Crystal record: TaMo2CN2 (P-6m2)

TaMo2CN2 was derived from TaNb2CN2 (P-6m2; itself made from NbN by substitution) by replacing Nb by Mo.

Method
VASP relaxed the cell in PBEsol, with PBE PAW potentials (C, N, Mo_sv, Ta_pv), a 520 eV cutoff, Gaussian smearing of 0.1 eV. A copy was also relaxed with the machine-learned potential PET-OMAD-S.

Computing times, on virtual CPUs of a shared server
Method | k-points | One run
PBEsol (VASP) | 13×13×4 | not given
rSCAN (GPAW) | 13×13×4 | 5.8 min on 2 CPUs
PET-OMAD-S | n/a | under 1 s on 1 CPU
One run is the wall time to compute the 6-atom cell from scratch, at fixed geometry with those k-points, plus any analysis of its bands, orbitals and charges, which differs between methods.

The formation energy's elemental references include diamond-cubic C. The plasma energy is the unscreened one, from the bands' slopes on the Fermi surface, which was sampled on a fine grid of its own, and not on the k-mesh. It is not the plasmon's energy, which is shifted by transitions between bands. Among metals that have been measured, Drude fits to optical data mostly come within 10% of such values for simple and noble metals. They are up to about 40% lower for transition metals and their compounds, and lower still for strongly correlated ones. The mean over directions is a root mean square. Spin-orbit coupling can matter with Ta: in tests on metals with 5d elements, it lowered the plasma energy by 5% typically and 17% at most. The product ρλ of resistivity and mean free path follows from the Fermi surface alone, which was sampled on a fine grid of its own, and not on the k-mesh. It assumes one mean free path λ for all electrons, and gives neither ρ nor λ by itself. The smaller it is, the less resistivity a thin film's or wire's surfaces add. As a guide to real films it is rough: among metals that have been measured, fits to resistivity against thickness match it for some, and are larger for most, at times tenfold. The mean over directions is a harmonic one. Spin-orbit coupling can matter with Ta: in tests on W and Pt, it raised ρλ by 10 to 25%.

Structure
The crystal is hexagonal (P-6m2). Its primitive cell in extended XYZ format, in Å:
6
Lattice="2.8956 0 0 -1.4478 2.5077 0 0 0 8.46" pbc="T T T"
C 0 0 0
N 0 0 5.663
N 0 0 2.797
Mo 0 1.672 7.07
Mo 0 1.672 1.39
Ta 0 1.672 4.23

Properties
Property | PBEsol | PET-OMAD-S
Formation energy (eV/atom) | −0.752 | −0.742
Volume per atom (Å³) | 10.24 | 10.22
Drude plasma energy (mean over directions), in eV | 4.33 | n/a
Resistivity times mean free path, ρλ (mean over directions), in 10⁻¹⁶ Ω m² | 13.1 | n/a

It has no band gap in PBEsol, and the states at the Fermi level are mainly Mo d.

Stability
At 0 K, PBEsol finds no imaginary vibration at the zone centre.